Relaxed structures: VWSi4

Films of VWSi4 were cut with (110) or (101) faces. Each has the bulk's composition, and bare surfaces. The in-plane lattice was held at the bulk's, and all atoms relaxed.

The (110) surface of VWSi4 (P4/mmm), 9.0 Å film, relaxed in r2SCAN (VASP):
24
Lattice="7.7746 0 0 0 4.4804 0 0 0 19.713" pbc="T T F"
Si 1.281 0 6.443
Si 6.494 0 6.443
Si 2.667 2.24 6.515
Si 5.108 2.24 6.515
V 3.887 0 6.581
W 0 2.24 6.574
W 0 0 8.732
Si 2.641 0 8.736
Si 5.133 0 8.736
Si 1.323 2.24 8.717
V 3.887 2.24 8.747
Si 6.452 2.24 8.717
Si 1.323 0 10.996
V 3.887 0 10.966
Si 6.452 0 10.996
W 0 2.24 10.981
Si 2.641 2.24 10.977
Si 5.133 2.24 10.977
W 0 0 13.139
V 3.887 2.24 13.132
Si 2.667 0 13.198
Si 5.108 0 13.198
Si 1.281 2.24 13.27
Si 6.494 2.24 13.27

The (110) surface of VWSi4 (P4/mmm), 9.0 Å film, relaxed in PBEsol (GPAW):
24
Lattice="7.7982 0 0 0 4.4751 0 0 0 19.713" pbc="T T F"
Si 1.298 0 6.454
Si 6.5 0 6.454
Si 2.67 2.238 6.5
Si 5.128 2.238 6.5
V 3.899 0 6.596
W 0 2.238 6.578
W 0 0 8.739
Si 2.648 0 8.74
Si 5.151 0 8.74
Si 1.329 2.238 8.717
V 3.899 2.238 8.741
Si 6.469 2.238 8.717
Si 1.329 0 10.996
V 3.899 0 10.972
Si 6.469 0 10.996
W 0 2.238 10.974
Si 2.648 2.238 10.973
Si 5.151 2.238 10.973
W 0 0 13.135
V 3.899 2.238 13.117
Si 2.67 0 13.213
Si 5.128 0 13.213
Si 1.298 2.238 13.259
Si 6.5 2.238 13.259

The (101) surface of VWSi4 (P4/mmm), 8.8 Å film, relaxed in r2SCAN (VASP):
18
Lattice="8.3953 0 0 0 3.1681 0 0 0 20.8599" pbc="T T F"
Si 0.562 1.584 6.631
Si 4.7 0 6.668
W 7.172 0 7.545
V 2.966 1.584 7.543
Si 1.271 0 8.443
Si 5.39 1.584 8.435
Si 3.58 0 9.449
Si 7.858 1.584 9.433
W 6.02 0 10.43
V 1.823 1.584 10.43
Si 0.066 0 11.411
Si 4.183 1.584 11.427
Si 2.374 0 12.417
Si 6.651 1.584 12.425
W 4.869 0 13.315
V 0.679 1.584 13.317
Si 7.341 0 14.192
Si 3.084 1.584 14.229

The (101) surface of VWSi4 (P4/mmm), 8.8 Å film, relaxed in PBEsol (GPAW):
18
Lattice="8.4158 0 0 0 3.1644 0 0 0 20.8599" pbc="T T F"
Si 0.556 1.582 6.624
Si 4.712 0 6.654
V 2.966 1.582 7.548
W 7.179 0 7.55
Si 1.264 0 8.444
Si 5.395 1.582 8.437
Si 3.584 0 9.448
Si 7.873 1.582 9.441
W 6.035 0 10.43
V 1.827 1.582 10.43
Si 0.07 0 11.412
Si 4.197 1.582 11.419
Si 2.39 0 12.416
Si 6.675 1.582 12.423
W 4.891 0 13.31
V 0.689 1.582 13.312
Si 7.358 0 14.206
Si 3.098 1.582 14.236
